Monoclinic PbSiI6 from first principles

PbSiI6 was modelled from PbSiCl6 (C2; itself made from AlCl3 by substitution) by replacing Cl by I.

Method
PBE+D3(BJ): plane-wave DFT (VASP), gave the structure
B3PW91: hybrid DFT (PySCF), at the PBE+D3(BJ) geometry
MACE-MPA-0+D3(BJ): machine-learned potential, relaxed for itself

Computing times, on virtual CPUs of a shared server
Method | k-points | One run
PBE+D3(BJ) (VASP) | 4×4×4 | not given
mBJ (VASP) | 4×4×4 | not given
B3PW91 (PySCF) | 2×2×2 | 16 min on 1 CPU
MACE-MPA-0+D3(BJ) | n/a | under 1 s on 1 CPU
One run is the wall time to compute the 8-atom cell from scratch, at fixed geometry with those k-points, plus any analysis of its bands, orbitals and charges, which differs between methods.

A machine-learned potential finds that this structure, once disturbed, distorts and gains at least 6 meV per atom. The B3PW91 k-mesh misses a band edge, which was reached by a step of 0.32 eV along the PBE+D3(BJ) bands. Spin-orbit coupling is left out of the properties listed below, though the crystal holds I and Pb. The formation energy's elemental references include the I2 molecule. In PBE+D3(BJ), the conduction edge lies off the points of symmetry and was only roughly located, which at times puts the electron mass 10% or more off. In PBE+D3(BJ), the valence edge lies off the points of symmetry and was only roughly located, which at times puts the hole mass 10% or more off.

Properties
Band gap (eV): PBE+D3(BJ) gives 0.56, B3PW91 gives 1.63
Formation energy (eV/atom): PBE+D3(BJ) gives −0.628, MACE-MPA-0+D3(BJ) gives −0.658
Volume per atom (Å³): PBE+D3(BJ) gives 39.17, MACE-MPA-0+D3(BJ) gives 39.02
Harmonic-mean electron mass (m_e): PBE+D3(BJ) gives 0.928
Harmonic-mean hole mass (m_e): PBE+D3(BJ) gives 0.85

In PBE+D3(BJ) the gap is indirect; the valence edge is mainly I p; the conduction edge is mainly I p and Si s.

Stability
At 0 K, MACE-MPA-0+D3(BJ) finds a vibration that is very soft or unstable.

Structure
The crystal is monoclinic, C2 (No. 5), with a = 7.412 Å, b = 12.956 Å, c = 6.957 Å, β = 110.3°. Its sites are Si 2a (0, 0.1676, 0); I 4c (0.237, 0.0260, 0.258), 4c (0.217, 0.1557, 0.767), 4c (0.212, 0.3160, 0.252); Pb 2a (0, 0.8371, 0).